Crystal record: TaSiB2 (R-3m)

This crystal was built from TaSiC2 (R-3m; itself made from TiMoC2 by substitution) by replacing C by B.

The DFT code relaxed the cell in PBEsol, with the DFT code's soft PAW datasets, plane waves to 420 eV, Gaussian smearing of 0.1 eV. A copy was also relaxed with the machine-learned potential PET-MAD-S 1.6.

Computing times, on virtual CPUs of a shared Intel Xeon (Granite Rapids) server
Method | k-points | One run
PBEsol | 14×14×14 | 28 s on 1 CPU
r2SCAN | 14×14×14 | 84 s on 1 CPU
PET-MAD-S 1.6 | n/a | under 1 s on 1 CPU
One run is the wall time to compute the 4-atom cell from scratch, at fixed geometry with those k-points, plus any analysis of its bands, orbitals and charges, which differs between methods.

A machine-learned potential finds that this structure, once disturbed, distorts and gains at least 265 meV per atom. The plasma energy is the unscreened one, from the bands' slopes on the Fermi surface, which was sampled on a fine grid of its own, and not on the k-mesh. It is not the plasmon's energy, which is shifted by transitions between bands. Among metals that have been measured, Drude fits to optical data mostly come within 10% of such values for simple and noble metals. They are up to about 40% lower for transition metals and their compounds, and lower still for strongly correlated ones. The mean over directions is a root mean square. Spin-orbit coupling can matter with Ta: in tests on metals with 5d elements, it lowered the plasma energy by 5% typically and 17% at most. The product ρλ of resistivity and mean free path follows from the Fermi surface alone, which was sampled on a fine grid of its own, and not on the k-mesh. It assumes one mean free path λ for all electrons, and gives neither ρ nor λ by itself. The smaller it is, the less resistivity a thin film's or wire's surfaces add. As a guide to real films it is rough: among metals that have been measured, fits to resistivity against thickness match it for some, and are larger for most, at times tenfold. The mean over directions is a harmonic one. Spin-orbit coupling can matter with Ta: in tests on W and Pt, it raised ρλ by 10 to 25%.

The crystal is trigonal (R-3m). Its primitive cell in POSCAR format:
TaSiB2
1.0
1.6121 2.7922 0
-1.6121 2.7922 0
0 -1.8615 4.8811
B Si Ta
2 1 1
Direct
0.7446 0.7446 0.2339
0.2554 0.2554 0.7661
0 0 0
0.5 0.5 0.5

At 0 K, PBEsol finds it unstable against strain. In PBEsol it is unstable against its elements.

Method | Formation energy (eV/atom) | Volume per atom (Å³) | Drude plasma energy (mean over directions), in eV | Resistivity times mean free path, ρλ (mean over directions), in 10⁻¹⁶ Ω m²
PBEsol | 0.277 | 10.99 | 6.66 | 7.26
PET-MAD-S 1.6 | 0.251 | 11.04 | n/a | n/a

It has no band gap in PBEsol, and the states at the Fermi level are mainly B p and Ta d.